Relaxed structures: In3Ga4Sb7

One point defect at a time was put into In3Ga4Sb7: Sb vacancy (site 2 of 4); Sb vacancy (site 3 of 4). The perfect cell has 28 atoms. Its lattice was held, and the atoms relaxed.

In3Ga4Sb7 (I-4m2), relaxed in r2SCAN:
{"group": "I-4m2", "cell": {"a": 4.464, "c": 44.273}, "sites": [["Ga", "4e", 0, 0, 0.1488], ["Ga", "4e", 0, 0, 0.2837], ["In", "2a", 0, 0, 0], ["In", "4e", 0, 0, 0.4233], ["Sb", "2d", 0, 0.5, 0.75], ["Sb", "4f", 0, 0.5, 0.0384], ["Sb", "4f", 0, 0.5, 0.1826], ["Sb", "4f", 0, 0.5, 0.6153]]}

In3Ga4Sb7 (I-4m2), relaxed in PBEsol:
{"group": "I-4m2", "cell": {"a": 4.448, "c": 43.993}, "sites": [["Ga", "4e", 0, 0, 0.1488], ["Ga", "4e", 0, 0, 0.2837], ["In", "2a", 0, 0, 0], ["In", "4e", 0, 0, 0.4233], ["Sb", "2d", 0, 0.5, 0.75], ["Sb", "4f", 0, 0.5, 0.0384], ["Sb", "4f", 0, 0.5, 0.1826], ["Sb", "4f", 0, 0.5, 0.6153]]}

In3Ga4Sb7 (I-4m2), relaxed in r2SCAN+D3(BJ):
{"group": "I-4m2", "cell": {"a": 4.44, "c": 44.029}, "sites": [["Ga", "4e", 0, 0, 0.1489], ["Ga", "4e", 0, 0, 0.2837], ["In", "2a", 0, 0, 0], ["In", "4e", 0, 0, 0.4232], ["Sb", "2d", 0, 0.5, 0.75], ["Sb", "4f", 0, 0.5, 0.0384], ["Sb", "4f", 0, 0.5, 0.1827], ["Sb", "4f", 0, 0.5, 0.6154]]}

A neutral Sb vacancy (site 2 of 4) in In3Ga4Sb7 (I-4m2), 28-atom cell, relaxed in r2SCAN:
27
Lattice="4.4636 4.4636 0 4.4636 -4.4636 0 -2.2318 -2.2318 -22.1366" pbc="T T T"
Sb 0.181 -2.233 -20.632
Sb 4.594 -2.232 -20.487
In 0.07 -0.054 -18.83
In 4.534 0.053 -18.827
Sb 2.285 -4.468 -17.072
Sb 2.281 0.002 -17.073
Ga 2.233 -2.233 -15.556
Ga 6.674 -2.233 -15.551
Sb -0.029 -2.241 -14.023
Sb 4.433 -2.226 -14.005
Ga 4.379 -4.47 -12.505
Ga 4.375 0.003 -12.467
Sb 6.611 -0.003 -10.952
Sb 2.102 -0.002 -10.944
Ga 2.087 -2.242 -9.416
Ga 6.547 -2.226 -9.416
Sb 4.299 -2.081 -7.848
Sb 4.298 2.075 -7.85
Ga 3.767 -4.467 -6.915
Ga 3.961 -0.004 -5.872
Sb 6.554 -0.001 -4.947
In 2.616 -1.89 -3.694
In 2.614 1.889 -3.69
Sb 4.806 -2.288 -1.92
Sb 4.809 2.288 -1.922
In 4.732 0 -0.225
In 0.085 -0.001 -0.126

A neutral Sb vacancy (site 2 of 4) in In3Ga4Sb7 (I-4m2), 28-atom cell, relaxed in PBEsol:
27
Lattice="4.4483 4.4483 0 4.4483 -4.4483 0 -2.2242 -2.2242 -21.9965" pbc="T T T"
Sb 0.19 -2.227 -20.543
Sb 4.578 -2.223 -20.364
In 0.076 -0.067 -18.73
In 4.524 0.066 -18.722
Sb 2.284 -4.453 -16.975
Sb 2.277 0.004 -16.975
Ga 2.226 -2.225 -15.46
Ga 6.644 -2.225 -15.454
Sb -0.031 -2.236 -13.931
Sb 4.414 -2.215 -13.906
Ga 4.356 -4.456 -12.417
Ga 4.351 0.006 -12.366
Sb 2.082 -0.001 -10.852
Sb 6.586 -0.002 -10.859
Ga 2.079 -2.234 -9.325
Ga 6.523 -2.217 -9.325
Sb 4.282 -2.053 -7.759
Sb 4.282 2.048 -7.763
Ga 3.698 -4.451 -6.874
Ga 3.928 -0.001 -5.792
Sb 6.503 -0.003 -4.873
In 2.635 -1.849 -3.704
In 2.635 1.839 -3.709
Sb 4.821 -2.287 -1.943
Sb 4.818 2.286 -1.944
In 4.736 0 -0.259
In 0.074 0 -0.148

A neutral Sb vacancy (site 2 of 4) in In3Ga4Sb7 (I-4m2), 28-atom cell, relaxed in r2SCAN+D3(BJ):
27
Lattice="4.44 4.44 0 4.44 -4.44 0 -2.22 -2.22 -22.0147" pbc="T T T"
Sb 0.177 -2.222 -20.541
Sb 4.56 -2.22 -20.373
In 0.068 -0.063 -18.732
In 4.507 0.062 -18.727
Sb 2.273 -4.445 -16.978
Sb 2.268 0.003 -16.977
Ga 2.224 -2.222 -15.468
Ga 6.637 -2.221 -15.461
Sb -0.026 -2.23 -13.942
Sb 4.412 -2.214 -13.92
Ga 4.361 -4.448 -12.43
Ga 4.354 0.004 -12.388
Sb 2.095 -0.002 -10.87
Sb 6.584 -0.003 -10.883
Ga 2.087 -2.233 -9.35
Ga 6.523 -2.212 -9.351
Sb 4.289 -2.066 -7.787
Sb 4.288 2.06 -7.79
Ga 3.753 -4.443 -6.858
Ga 3.94 -0.003 -5.836
Sb 6.515 -0.001 -4.903
In 2.591 -1.844 -3.701
In 2.59 1.844 -3.697
Sb 4.77 -2.28 -1.932
Sb 4.773 2.28 -1.932
In 4.712 0 -0.245
In 0.066 0 -0.137

A neutral Sb vacancy (site 3 of 4) in In3Ga4Sb7 (I-4m2), 28-atom cell, relaxed in r2SCAN:
27
Lattice="4.4636 4.4636 0 4.4636 -4.4636 0 -2.2318 -2.2318 -22.1366" pbc="T T T"
Sb 0 -2.232 -20.455
Sb 4.464 -2.232 -20.461
In 4.456 -4.46 -18.739
In 4.471 -0.004 -18.739
Sb 2.232 -4.464 -16.998
Sb 2.232 0 -17.01
Ga 2.217 -2.228 -15.498
Ga 2.246 2.228 -15.498
Sb 0 -2.232 -13.957
Sb 4.464 -2.232 -13.999
Ga 4.462 -4.428 -12.461
Ga 4.465 -0.036 -12.461
Sb 2.232 0 -10.936
Sb 6.695 0 -10.934
Ga 2.193 -2.231 -9.427
Ga 2.271 2.231 -9.427
Sb 4.464 -2.232 -8.036
Ga 0 -0.139 -6.763
Ga 4.463 0.139 -6.763
Sb 2.232 0 -5.248
Sb 6.695 0 -5.249
In 2.285 -2.232 -3.501
In 6.642 -2.231 -3.501
Sb 4.464 2.232 -1.81
Sb 4.464 -2.232 -1.729
In 4.461 0.033 -0.047
In 4.466 4.431 -0.047

A neutral Sb vacancy (site 3 of 4) in In3Ga4Sb7 (I-4m2), 28-atom cell, relaxed in PBEsol:
27
Lattice="4.4483 4.4483 0 4.4483 -4.4483 0 -2.2242 -2.2242 -21.9965" pbc="T T T"
Sb 0 -2.224 -20.34
Sb 4.448 -2.224 -20.349
In 4.432 -4.443 -18.626
In 4.465 -0.005 -18.626
Sb 2.224 -4.448 -16.876
Sb 2.224 0 -16.904
Ga 2.206 -2.216 -15.381
Ga 2.242 2.216 -15.381
Sb 4.448 -2.224 -13.884
Sb 0 -2.224 -13.829
Ga 4.445 -4.408 -12.339
Ga 4.451 -0.04 -12.339
Sb 2.224 0 -10.816
Sb 6.672 0 -10.81
Ga 2.233 -2.222 -9.308
Ga 6.664 -2.227 -9.308
Sb 4.448 -2.224 -7.844
Ga 0 -0.306 -6.809
Ga 4.448 0.306 -6.809
Sb 2.224 0 -5.273
Sb 6.672 0 -5.275
In 2.321 -2.225 -3.528
In 6.576 -2.224 -3.528
Sb 4.448 2.224 -1.879
Sb 4.448 -2.224 -1.712
In 4.445 0.063 -0.076
In 4.452 4.386 -0.076

A neutral Sb vacancy (site 3 of 4) in In3Ga4Sb7 (I-4m2), 28-atom cell, relaxed in r2SCAN+D3(BJ):
27
Lattice="4.44 4.44 0 4.44 -4.44 0 -2.22 -2.22 -22.0147" pbc="T T T"
Sb 4.44 -2.22 -20.357
Sb 0 -2.22 -20.346
In 4.429 -4.434 -18.632
In 4.451 -0.006 -18.632
Sb 2.22 -4.44 -16.889
Sb 2.22 0 -16.907
Ga 2.201 -2.215 -15.394
Ga 2.239 2.215 -15.394
Sb 4.44 -2.22 -13.908
Sb 0 -2.22 -13.846
Ga 4.438 -4.394 -12.36
Ga 4.442 -0.046 -12.36
Sb 2.22 0 -10.84
Sb 6.66 0 -10.836
Ga 2.132 -2.218 -9.325
Ga 2.308 2.218 -9.325
Sb 4.44 -2.22 -8
Ga -0.001 -0.169 -6.777
Ga 4.441 0.169 -6.777
Sb 2.22 0 -5.261
Sb 6.66 0 -5.263
In 2.288 -2.22 -3.515
In 6.592 -2.22 -3.515
Sb 4.44 2.22 -1.84
Sb 4.44 -2.22 -1.728
In 4.436 0.043 -0.062
In 4.444 4.397 -0.062
